Relaxed structures: Ge4N4SO

Superlattices of Ge4N4SO and Si4N4SO were built with (001) interfaces. Each has n planes of Ge and then n of Si, and n was varied. Indices refer to the conventional cell of the ordered crystal (Cm). Each stands free: its atoms and lattice relaxed, so the two kinds of layer share one in-plane lattice. The two pure crystals are given unstrained, in the same structure.

Si2Ge2N4SO (Cm), 1 + 1 superlattice, relaxed in HSE06 (VASP):
{"group": "Cm", "cell": {"a": 5.605, "b": 9.803, "c": 4.979, "beta": 90.37}, "sites": [["Ge", "4b", 0.1607, 0.1703, 0.501], ["N", "4b", 0.1375, 0.2069, 0.1414], ["N", "4b", 0.3848, 0.2777, 0.664], ["O", "2a", 0.221, 0, 0.5791], ["S", "2a", 0.2008, 0.5, 0.1122], ["Si", "4b", 0.3561, 0.3114, 0.9989]]}

Si2Ge2N4SO (Cm), 1 + 1 superlattice, relaxed in PBEsol (VASP):
{"group": "Cm", "cell": {"a": 5.61, "b": 9.802, "c": 4.985, "beta": 90.41}, "sites": [["Ge", "4b", 0.3388, 0.3305, 0.5005], ["N", "4b", 0.1174, 0.2195, 0.3386], ["N", "4b", 0.362, 0.2952, 0.8616], ["O", "2a", 0.2686, 0.5, 0.413], ["S", "2a", 0.3039, 0, 0.8802], ["Si", "4b", 0.1456, 0.1871, 0.0017]]}

Si2Ge2N4SO (Cm), 1 + 1 superlattice, relaxed in r2SCAN (VASP):
{"group": "Cm", "cell": {"a": 5.602, "b": 9.814, "c": 4.984, "beta": 90.35}, "sites": [["Ge", "4b", 0.3387, 0.33, 0.4997], ["N", "4b", 0.1165, 0.2206, 0.3367], ["N", "4b", 0.3621, 0.2942, 0.8604], ["O", "2a", 0.2739, 0.5, 0.4161], ["S", "2a", 0.302, 0, 0.8858], ["Si", "4b", 0.1447, 0.1879, 0.0013]]}

Si2Ge2N4SO (Cm), 2 + 2 superlattice, relaxed in HSE06 (VASP):
{"group": "Cm", "cell": {"a": 5.58, "b": 9.633, "c": 9.933, "beta": 90.71}, "sites": [["Ge", "4b", 0.1651, 0.1693, 0.257], ["Ge", "4b", 0.353, 0.3134, 0.9937], ["N", "4b", 0.1454, 0.2022, 0.5766], ["N", "4b", 0.1468, 0.1902, 0.0751], ["N", "4b", 0.3849, 0.283, 0.3364], ["N", "4b", 0.4027, 0.2631, 0.8181], ["O", "2a", 0.1789, 0, 0.7793], ["O", "2a", 0.2352, 0, 0.3046], ["S", "2a", 0.1482, 0.5, 0.0359], ["S", "2a", 0.194, 0.5, 0.5629], ["Si", "4b", 0.164, 0.1685, 0.747], ["Si", "4b", 0.36, 0.3125, 0.5057]]}

Si2Ge2N4SO (Cm), 2 + 2 superlattice, relaxed in PBEsol (VASP):
{"group": "Cm", "cell": {"a": 5.579, "b": 9.644, "c": 9.939, "beta": 90.75}, "sites": [["Ge", "4b", 0.1491, 0.185, 0.0066], ["Ge", "4b", 0.3337, 0.3315, 0.7434], ["N", "4b", 0.0964, 0.2366, 0.1822], ["N", "4b", 0.1174, 0.2136, 0.6648], ["N", "4b", 0.3522, 0.3124, 0.9262], ["N", "4b", 0.3535, 0.2995, 0.4245], ["O", "2a", 0.2542, 0.5, 0.692], ["O", "2a", 0.3188, 0.5, 0.2184], ["S", "2a", 0.3099, 0, 0.4329], ["S", "2a", 0.3608, 0, 0.9644], ["Si", "4b", 0.1412, 0.1859, 0.4943], ["Si", "4b", 0.3348, 0.3318, 0.2531]]}

Si2Ge2N4SO (Cm), 2 + 2 superlattice, relaxed in r2SCAN (VASP):
{"group": "Cm", "cell": {"a": 5.577, "b": 9.638, "c": 9.937, "beta": 90.69}, "sites": [["Ge", "4b", 0.1477, 0.1858, 0.0066], ["Ge", "4b", 0.3343, 0.3311, 0.7431], ["N", "4b", 0.0968, 0.2369, 0.1824], ["N", "4b", 0.1169, 0.2147, 0.6639], ["N", "4b", 0.3519, 0.3119, 0.9257], ["N", "4b", 0.3542, 0.2988, 0.4238], ["O", "2a", 0.2586, 0.5, 0.6929], ["O", "2a", 0.3207, 0.5, 0.2198], ["S", "2a", 0.3084, 0, 0.4355], ["S", "2a", 0.3563, 0, 0.9644], ["Si", "4b", 0.1407, 0.1869, 0.4941], ["Si", "4b", 0.3353, 0.3318, 0.2531]]}

Si4N4SO (Cm), relaxed in HSE06 (VASP):
{"group": "Cm", "cell": {"a": 5.459, "b": 9.444, "c": 4.829, "beta": 90.71}, "sites": [["N", "4b", 0.1462, 0.199, 0.1552], ["N", "4b", 0.3979, 0.267, 0.657], ["O", "2a", 0.1868, 0, 0.5747], ["S", "2a", 0.1781, 0.5, 0.0891], ["Si", "4b", 0.1633, 0.1689, 0.5065], ["Si", "4b", 0.3601, 0.3096, 0.0004]]}

Si4N4SO (Cm), relaxed in PBEsol (VASP):
{"group": "Cm", "cell": {"a": 5.472, "b": 9.469, "c": 4.841, "beta": 90.75}, "sites": [["N", "4b", 0.1471, 0.1975, 0.1535], ["N", "4b", 0.3979, 0.2678, 0.6558], ["O", "2a", 0.1897, 0, 0.579], ["S", "2a", 0.1736, 0.5, 0.0926], ["Si", "4b", 0.1641, 0.1687, 0.5059], ["Si", "4b", 0.3593, 0.3107, 0]]}

Si4N4SO (Cm), relaxed in r2SCAN (VASP):
{"group": "Cm", "cell": {"a": 5.46, "b": 9.453, "c": 4.831, "beta": 90.68}, "sites": [["N", "4b", 0.1467, 0.1982, 0.1547], ["N", "4b", 0.3977, 0.2673, 0.6566], ["O", "2a", 0.1875, 0, 0.5765], ["S", "2a", 0.1764, 0.5, 0.0893], ["Si", "4b", 0.1637, 0.1688, 0.5064], ["Si", "4b", 0.36, 0.3098, 0.0004]]}
